Orthorhombic Ti5Mo2C3N4 from first principles

The starting structure is that of TiN (Fm-3m), with 3/7 of the N replaced by C and 2/7 of the Ti replaced by Mo in one ordered arrangement.

Method
The geometry is from PBEsol (VASP, 520 eV cutoff) under symmetry constraints. Values from the machine-learned potential PET-OMAD-S follow a separate relaxation.

Computing times, on virtual CPUs of a shared server
Method | k-points | One run
PBEsol (VASP) | 11×11×11 | 3.7 min on 12 CPUs
PET-OMAD-S | n/a | under 1 s on 1 CPU
One run is the wall time to compute the 14-atom cell from scratch, at fixed geometry with those k-points, plus any analysis of its bands, orbitals and charges, which differs between methods.

The density of states is a broadened average over interpolated bands, and can be 20% or more from the value at the Fermi level itself. The formation energy's elemental references include diamond-cubic C. A review of the runs doubts the density of states, as the average over energy may be far from the value at the Fermi level itself, and can even change the other way.

Structure
Orthorhombic, Imm2 (No. 44), with a = 3.007 Å, b = 4.251 Å, c = 21.158 Å
C 2b (0, 1/2, 0.0011), 2b (1/2, 0, 0.0737), 2b (1/2, 0, 0.3549)
N 2b (0, 1/2, 0.1444), 2b (1/2, 0, 0.2141), 2b (0, 1/2, 0.2849), 2b (0, 1/2, 0.4253)
Ti 2a (0, 0, 0.5724), 2a (0, 0, 0.1423), 2a (0, 0, 0.7155), 2a (0, 0, 0.2863), 2a (0, 0, 0.8542)
Mo 2a (0, 0, 0.0053), 2a (0, 0, 0.4256)

Properties
Formation energy (eV/atom): PBEsol gives −1.214, PET-OMAD-S gives −1.221
Volume per atom (Å³): PBEsol gives 9.66, PET-OMAD-S gives 9.65
Bulk modulus (GPa): PET-OMAD-S gives 278
Density of states within 0.4 eV of E_F (states/eV per atom): PBEsol gives 0.41

It has no band gap in PBEsol, and the states at the Fermi level are mainly Ti d and Mo d.

Stability
At 0 K, PET-OMAD-S finds it unstable, with imaginary vibration in a supercell of 56 atoms (down to 153i cm⁻¹).